Relaxed structures: Ge3Si

In Ge3Si, one Si atom in 7 was replaced by Al or As. All runs used one cell of 28 atoms, in which the atoms and the lattice relaxed.

As substituting for Si in Ge3Si (R3m), 1 in 7, relaxed in PBEsol (GPAW):
{"group": "R3", "cell": {"a": 10.579, "c": 19.518}, "sites": [["As", "3a", 0, 0, 0.8034], ["Ge", "3a", 0, 0, 0.3037], ["Ge", "3a", 0, 0, 0.4301], ["Ge", "3a", 0, 0, 0.9311], ["Ge", "9b", 0.0472, 0.8094, 0.0967], ["Ge", "9b", 0.0479, 0.8096, 0.5938], ["Ge", "9b", 0.0486, 0.8082, 0.9701], ["Ge", "9b", 0.1358, 0.4196, 0.4291], ["Ge", "9b", 0.1428, 0.4294, 0.9271], ["Ge", "9b", 0.1432, 0.4289, 0.3028], ["Si", "9b", 0.0454, 0.8089, 0.4705], ["Si", "9b", 0.1442, 0.4306, 0.8037]]}
